Relaxed structures: TaPd2Cu

Films of TaPd2Cu with (100) faces were cut to different thicknesses. Each has the bulk's composition, and bare surfaces. Indices refer to the conventional cell of the ordered crystal (I4/mmm). On the tetragonal axes of the simpler crystal in which Cu and Ta aren't told apart, (100) is of the type {110}. The in-plane lattice was held at the bulk's, and all atoms relaxed.

TaPd2Cu (I4/mmm), relaxed in r2SCAN+SOC (our DFT code):
{"group": "I4/mmm", "cell": {"a": 3.868, "c": 7.758}, "sites": [["Cu", "2b", 0, 0, 0.5], ["Pd", "4d", 0, 0.5, 0.25], ["Ta", "2a", 0, 0, 0]]}

TaPd2Cu (I4/mmm), relaxed in rev-vdW-DF2 (CP2K):
{"group": "I4/mmm", "cell": {"a": 3.889, "c": 7.775}, "sites": [["Cu", "2b", 0, 0, 0.5], ["Pd", "4d", 0, 0.5, 0.25], ["Ta", "2a", 0, 0, 0]]}

The (100) surface of TaPd2Cu (I4/mmm), 3.8 Å film, relaxed in r2SCAN (our DFT code):
8
Lattice="3.8658 0 0 0 7.7679 0 0 0 14.9226" pbc="T T F"
Cu 1.933 0 6.381
Pd 0 2.089 6.499
Pd 0 5.679 6.499
Ta 1.933 3.884 6.789
Ta 0 0 8.133
Pd 1.933 1.795 8.424
Pd 1.933 5.973 8.424
Cu 0 3.884 8.542

The (100) surface of TaPd2Cu (I4/mmm), 3.8 Å film, relaxed in PBEsol (our DFT code):
8
Lattice="3.8437 0 0 0 7.7363 0 0 0 14.9226" pbc="T T F"
Cu 1.922 0 6.411
Pd 0 2.064 6.51
Pd 0 5.672 6.51
Ta 1.922 3.868 6.77
Ta 0 0 8.152
Pd 1.922 1.804 8.412
Pd 1.922 5.932 8.412
Cu 0 3.868 8.512

The (100) surface of TaPd2Cu (I4/mmm), 3.8 Å film, relaxed in r2SCAN+SOC (our DFT code):
8
Lattice="3.8679 0 0 0 7.7583 0 0 0 14.9226" pbc="T T F"
Cu 1.934 0 6.377
Pd 0 2.091 6.498
Pd 0 5.668 6.498
Ta 1.934 3.879 6.788
Ta 0 0 8.134
Pd 1.934 1.789 8.424
Pd 1.934 5.97 8.424
Cu 0 3.879 8.545

The (100) surface of TaPd2Cu (I4/mmm), 3.8 Å film, relaxed in rev-vdW-DF2 (CP2K):
8
Lattice="3.8888 0 0 0 7.7747 0 0 0 14.9226" pbc="T T F"
Cu 1.944 0 6.309
Pd 0 2.114 6.477
Pd 0 5.661 6.477
Ta 1.944 3.887 6.817
Ta 0 0 8.106
Pd 1.944 1.774 8.446
Pd 1.944 6.001 8.446
Cu 0 3.887 8.614

The (100) surface of TaPd2Cu (I4/mmm), 5.8 Å film, relaxed in r2SCAN (our DFT code):
12
Lattice="3.8658 0 0 0 7.7679 0 0 0 16.8452" pbc="T T F"
Pd 0 2.067 6.485
Pd 0 5.701 6.485
Cu 1.933 0 6.552
Ta 1.933 3.884 6.573
Ta 0 0 8.423
Pd 1.933 1.97 8.423
Cu 0 3.884 8.423
Pd 1.933 5.798 8.423
Cu 1.933 0 10.293
Ta 1.933 3.884 10.273
Pd 0 2.067 10.36
Pd 0 5.701 10.36

The (100) surface of TaPd2Cu (I4/mmm), 5.8 Å film, relaxed in PBEsol (our DFT code):
12
Lattice="3.8437 0 0 0 7.7363 0 0 0 16.8452" pbc="T T F"
Pd 0 2.043 6.509
Pd 0 5.694 6.509
Cu 1.922 0 6.568
Ta 1.922 3.868 6.564
Ta 0 0 8.423
Pd 1.922 1.976 8.423
Cu 0 3.868 8.423
Pd 1.922 5.76 8.423
Cu 1.922 0 10.278
Pd 0 2.043 10.336
Ta 1.922 3.868 10.281
Pd 0 5.694 10.336

The (100) surface of TaPd2Cu (I4/mmm), 5.8 Å film, relaxed in r2SCAN+SOC (our DFT code):
12
Lattice="3.8679 0 0 0 7.7583 0 0 0 16.8452" pbc="T T F"
Pd 0 2.062 6.484
Pd 0 5.696 6.484
Cu 1.934 0 6.552
Ta 1.934 3.879 6.569
Ta 0 0 8.423
Pd 1.934 1.966 8.423
Cu 0 3.879 8.423
Pd 1.934 5.792 8.423
Cu 1.934 0 10.293
Ta 1.934 3.879 10.277
Pd 0 2.062 10.361
Pd 0 5.696 10.361

The (100) surface of TaPd2Cu (I4/mmm), 5.8 Å film, relaxed in rev-vdW-DF2 (CP2K):
12
Lattice="3.8888 0 0 0 7.7747 0 0 0 16.8452" pbc="T T F"
Cu 1.944 0 6.502
Pd 0 2.062 6.467
Ta 1.944 3.887 6.547
Pd 0 5.713 6.467
Ta 0 0 8.423
Pd 1.944 1.968 8.423
Cu 0 3.887 8.423
Pd 1.944 5.807 8.423
Cu 1.944 0 10.343
Ta 1.944 3.887 10.298
Pd 0 2.062 10.378
Pd 0 5.713 10.378

The (100) surface of TaPd2Cu (I4/mmm), 7.7 Å film, relaxed in r2SCAN (our DFT code):
16
Lattice="3.8658 0 0 0 7.7679 0 0 0 18.7678" pbc="T T F"
Cu 1.933 0 6.488
Pd 0 2.094 6.49
Pd 0 5.674 6.49
Ta 1.933 3.884 6.622
Ta 0 0 8.276
Pd 1.933 1.966 8.421
Pd 1.933 5.802 8.421
Cu 0 3.884 8.476
Cu 1.933 0 10.292
Pd 0 1.918 10.347
Pd 0 5.85 10.347
Ta 1.933 3.884 10.491
Ta 0 0 12.145
Pd 1.933 1.79 12.278
Cu 0 3.884 12.28
Pd 1.933 5.978 12.278

The (100) surface of TaPd2Cu (I4/mmm), 7.7 Å film, relaxed in PBEsol (our DFT code):
16
Lattice="3.8437 0 0 0 7.7363 0 0 0 18.7678" pbc="T T F"
Cu 1.922 0 6.506
Pd 0 2.07 6.517
Pd 0 5.666 6.517
Ta 1.922 3.868 6.62
Ta 0 0 8.287
Pd 1.922 1.964 8.429
Pd 1.922 5.773 8.429
Cu 0 3.868 8.475
Cu 1.922 0 10.293
Pd 0 1.904 10.339
Pd 0 5.832 10.339
Ta 1.922 3.868 10.481
Ta 0 0 12.148
Pd 1.922 1.798 12.25
Cu 0 3.868 12.262
Pd 1.922 5.938 12.25

The (100) surface of TaPd2Cu (I4/mmm), 7.7 Å film, relaxed in r2SCAN+SOC (our DFT code):
16
Lattice="3.8679 0 0 0 7.7583 0 0 0 18.7678" pbc="T T F"
Cu 1.934 0 6.491
Pd 0 2.09 6.487
Pd 0 5.668 6.487
Ta 1.934 3.879 6.62
Ta 0 0 8.278
Pd 1.934 1.963 8.42
Pd 1.934 5.796 8.42
Cu 0 3.879 8.475
Cu 1.934 0 10.293
Pd 0 1.917 10.348
Pd 0 5.842 10.348
Ta 1.934 3.879 10.489
Ta 0 0 12.148
Pd 1.934 1.789 12.281
Cu 0 3.879 12.277
Pd 1.934 5.969 12.281

The (100) surface of TaPd2Cu (I4/mmm), 7.7 Å film, relaxed in rev-vdW-DF2 (CP2K):
16
Lattice="3.8888 0 0 0 7.7747 0 0 0 18.7678" pbc="T T F"
Cu 1.944 0 6.425
Pd 0 2.09 6.463
Pd 0 5.684 6.463
Ta 1.944 3.887 6.592
Ta 0 0 8.265
Pd 1.944 1.967 8.416
Pd 1.944 5.808 8.416
Cu 0 3.887 8.474
Cu 1.944 0 10.294
Pd 0 1.92 10.352
Pd 0 5.854 10.352
Ta 1.944 3.887 10.503
Ta 0 0 12.176
Pd 1.944 1.797 12.305
Cu 0 3.887 12.343
Pd 1.944 5.978 12.305
